Relaxed structures: NiAl3

Biaxial strain was applied to NiAl3 in the (001) plane. Positive strain is tensile. Indices refer to the conventional cell of the ordered crystal (Pmmm). On the cubic axes of the simpler crystal in which Al and Ni aren't told apart, (001) is of the type {110}. The atoms and the rest of the lattice relaxed, so that the only stress is the imposed one.

NiAl3 (Pmmm), relaxed in SCAN (VASP):
{"group": "Pmmm", "cell": {"a": 2.753, "b": 3.535, "c": 5.63}, "sites": [["Al", "1a", 0, 0, 0], ["Al", "2t", 0.5, 0.5, 0.2716], ["Ni", "1c", 0, 0, 0.5]]}

NiAl3 (Pmmm), relaxed in vdW-DF (SIESTA):
{"group": "Pmmm", "cell": {"a": 2.836, "b": 3.739, "c": 5.55}, "sites": [["Al", "1a", 0, 0, 0], ["Al", "2t", 0.5, 0.5, 0.2644], ["Ni", "1c", 0, 0, 0.5]]}

NiAl3 (Pmmm), -1.6% biaxial strain in the (001) plane, relaxed in r2SCAN (VASP):
{"group": "Pmmm", "cell": {"a": 2.739, "b": 3.569, "c": 5.578}, "sites": [["Al", "1a", 0, 0, 0], ["Al", "2t", 0.5, 0.5, 0.269], ["Ni", "1c", 0, 0, 0.5]]}

NiAl3 (Pmmm), -1.6% biaxial strain in the (001) plane, relaxed in PBEsol (VASP):
{"group": "Pmmm", "cell": {"a": 2.718, "b": 3.548, "c": 5.706}, "sites": [["Al", "1a", 0, 0, 0], ["Al", "2t", 0.5, 0.5, 0.2727], ["Ni", "1c", 0, 0, 0.5]]}

NiAl3 (Pmmm), -1.6% biaxial strain in the (001) plane, relaxed in LDA (GPAW):
{"group": "Pmmm", "cell": {"a": 2.69, "b": 3.51, "c": 5.678}, "sites": [["Al", "1a", 0, 0, 0], ["Al", "2t", 0.5, 0.5, 0.2739], ["Ni", "1c", 0, 0, 0.5]]}

NiAl3 (Pmmm), -1.6% biaxial strain in the (001) plane, relaxed in SCAN (VASP) (doubtful: it relaxed to a cell whose proportions differ from the given one's by over 8%):
{"group": "Pmmm", "cell": {"a": 2.71, "b": 3.479, "c": 5.877}, "sites": [["Al", "1a", 0, 0, 0], ["Al", "2t", 0.5, 0.5, 0.2788], ["Ni", "1c", 0, 0, 0.5]]}

NiAl3 (Pmmm), -1.6% biaxial strain in the (001) plane, relaxed in vdW-DF (SIESTA):
{"group": "Pmmm", "cell": {"a": 2.788, "b": 3.678, "c": 5.728}, "sites": [["Al", "1a", 0, 0, 0], ["Al", "2t", 0.5, 0.5, 0.269], ["Ni", "1c", 0, 0, 0.5]]}

NiAl3 (Pmmm), -0.8% biaxial strain in the (001) plane, relaxed in r2SCAN (VASP):
{"group": "Pmmm", "cell": {"a": 2.761, "b": 3.598, "c": 5.527}, "sites": [["Al", "1a", 0, 0, 0], ["Al", "2t", 0.5, 0.5, 0.2675], ["Ni", "1c", 0, 0, 0.5]]}

NiAl3 (Pmmm), -0.8% biaxial strain in the (001) plane, relaxed in PBEsol (VASP):
{"group": "Pmmm", "cell": {"a": 2.74, "b": 3.577, "c": 5.625}, "sites": [["Al", "1a", 0, 0, 0], ["Al", "2t", 0.5, 0.5, 0.2706], ["Ni", "1c", 0, 0, 0.5]]}

NiAl3 (Pmmm), -0.8% biaxial strain in the (001) plane, relaxed in LDA (GPAW):
{"group": "Pmmm", "cell": {"a": 2.712, "b": 3.538, "c": 5.593}, "sites": [["Al", "1a", 0, 0, 0], ["Al", "2t", 0.5, 0.5, 0.2716], ["Ni", "1c", 0, 0, 0.5]]}

NiAl3 (Pmmm), -0.8% biaxial strain in the (001) plane, relaxed in SCAN (VASP):
{"group": "Pmmm", "cell": {"a": 2.732, "b": 3.508, "c": 5.71}, "sites": [["Al", "1a", 0, 0, 0], ["Al", "2t", 0.5, 0.5, 0.2739], ["Ni", "1c", 0, 0, 0.5]]}

NiAl3 (Pmmm), -0.8% biaxial strain in the (001) plane, relaxed in vdW-DF (SIESTA):
{"group": "Pmmm", "cell": {"a": 2.811, "b": 3.707, "c": 5.639}, "sites": [["Al", "1a", 0, 0, 0], ["Al", "2t", 0.5, 0.5, 0.2667], ["Ni", "1c", 0, 0, 0.5]]}

NiAl3 (Pmmm), +0.8% biaxial strain in the (001) plane, relaxed in r2SCAN (VASP):
{"group": "Pmmm", "cell": {"a": 2.805, "b": 3.656, "c": 5.389}, "sites": [["Al", "1a", 0, 0, 0], ["Al", "2t", 0.5, 0.5, 0.2637], ["Ni", "1c", 0, 0, 0.5]]}

NiAl3 (Pmmm), +0.8% biaxial strain in the (001) plane, relaxed in PBEsol (VASP):
{"group": "Pmmm", "cell": {"a": 2.785, "b": 3.634, "c": 5.487}, "sites": [["Al", "1a", 0, 0, 0], ["Al", "2t", 0.5, 0.5, 0.2667], ["Ni", "1c", 0, 0, 0.5]]}

NiAl3 (Pmmm), +0.8% biaxial strain in the (001) plane, relaxed in LDA (GPAW):
{"group": "Pmmm", "cell": {"a": 2.756, "b": 3.595, "c": 5.461}, "sites": [["Al", "1a", 0, 0, 0], ["Al", "2t", 0.5, 0.5, 0.2679], ["Ni", "1c", 0, 0, 0.5]]}

NiAl3 (Pmmm), +0.8% biaxial strain in the (001) plane, relaxed in SCAN (VASP):
{"group": "Pmmm", "cell": {"a": 2.776, "b": 3.564, "c": 5.556}, "sites": [["Al", "1a", 0, 0, 0], ["Al", "2t", 0.5, 0.5, 0.2696], ["Ni", "1c", 0, 0, 0.5]]}

NiAl3 (Pmmm), +0.8% biaxial strain in the (001) plane, relaxed in vdW-DF (SIESTA):
{"group": "Pmmm", "cell": {"a": 2.856, "b": 3.767, "c": 5.493}, "sites": [["Al", "1a", 0, 0, 0], ["Al", "2t", 0.5, 0.5, 0.263], ["Ni", "1c", 0, 0, 0.5]]}

NiAl3 (Pmmm), +1.6% biaxial strain in the (001) plane, relaxed in r2SCAN (VASP):
{"group": "Pmmm", "cell": {"a": 2.828, "b": 3.685, "c": 5.341}, "sites": [["Al", "1a", 0, 0, 0], ["Al", "2t", 0.5, 0.5, 0.2624], ["Ni", "1c", 0, 0, 0.5]]}

NiAl3 (Pmmm), +1.6% biaxial strain in the (001) plane, relaxed in PBEsol (VASP):
{"group": "Pmmm", "cell": {"a": 2.807, "b": 3.663, "c": 5.418}, "sites": [["Al", "1a", 0, 0, 0], ["Al", "2t", 0.5, 0.5, 0.2648], ["Ni", "1c", 0, 0, 0.5]]}

NiAl3 (Pmmm), +1.6% biaxial strain in the (001) plane, relaxed in LDA (GPAW):
{"group": "Pmmm", "cell": {"a": 2.777, "b": 3.624, "c": 5.38}, "sites": [["Al", "1a", 0, 0, 0], ["Al", "2t", 0.5, 0.5, 0.2656], ["Ni", "1c", 0, 0, 0.5]]}

NiAl3 (Pmmm), +1.6% biaxial strain in the (001) plane, relaxed in SCAN (VASP):
{"group": "Pmmm", "cell": {"a": 2.798, "b": 3.592, "c": 5.464}, "sites": [["Al", "1a", 0, 0, 0], ["Al", "2t", 0.5, 0.5, 0.267], ["Ni", "1c", 0, 0, 0.5]]}

NiAl3 (Pmmm), +1.6% biaxial strain in the (001) plane, relaxed in vdW-DF (SIESTA):
{"group": "Pmmm", "cell": {"a": 2.879, "b": 3.797, "c": 5.452}, "sites": [["Al", "1a", 0, 0, 0], ["Al", "2t", 0.5, 0.5, 0.2619], ["Ni", "1c", 0, 0, 0.5]]}

NiAl3 (Pmmm), +1.6% biaxial strain in the (001) plane, other dimensions held, relaxed in r2SCAN (VASP):
{"group": "Pmmm", "cell": {"a": 2.828, "b": 3.685, "c": 5.447}, "sites": [["Al", "1a", 0, 0, 0], ["Al", "2t", 0.5, 0.5, 0.2643], ["Ni", "1c", 0, 0, 0.5]]}

NiAl3 (Pmmm), +1.6% biaxial strain in the (001) plane, other dimensions held, relaxed in PBEsol (VASP):
{"group": "Pmmm", "cell": {"a": 2.807, "b": 3.663, "c": 5.564}, "sites": [["Al", "1a", 0, 0, 0], ["Al", "2t", 0.5, 0.5, 0.268], ["Ni", "1c", 0, 0, 0.5]]}

NiAl3 (Pmmm), +1.6% biaxial strain in the (001) plane, other dimensions held, relaxed in LDA (GPAW):
{"group": "Pmmm", "cell": {"a": 2.777, "b": 3.624, "c": 5.529}, "sites": [["Al", "1a", 0, 0, 0], ["Al", "2t", 0.5, 0.5, 0.2691], ["Ni", "1c", 0, 0, 0.5]]}

NiAl3 (Pmmm), +1.6% biaxial strain in the (001) plane, other dimensions held, relaxed in SCAN (VASP):
{"group": "Pmmm", "cell": {"a": 2.798, "b": 3.592, "c": 5.628}, "sites": [["Al", "1a", 0, 0, 0], ["Al", "2t", 0.5, 0.5, 0.2709], ["Ni", "1c", 0, 0, 0.5]]}

NiAl3 (Pmmm), +1.6% biaxial strain in the (001) plane, other dimensions held, relaxed in vdW-DF (SIESTA):
{"group": "Pmmm", "cell": {"a": 2.879, "b": 3.797, "c": 5.557}, "sites": [["Al", "1a", 0, 0, 0], ["Al", "2t", 0.5, 0.5, 0.2638], ["Ni", "1c", 0, 0, 0.5]]}
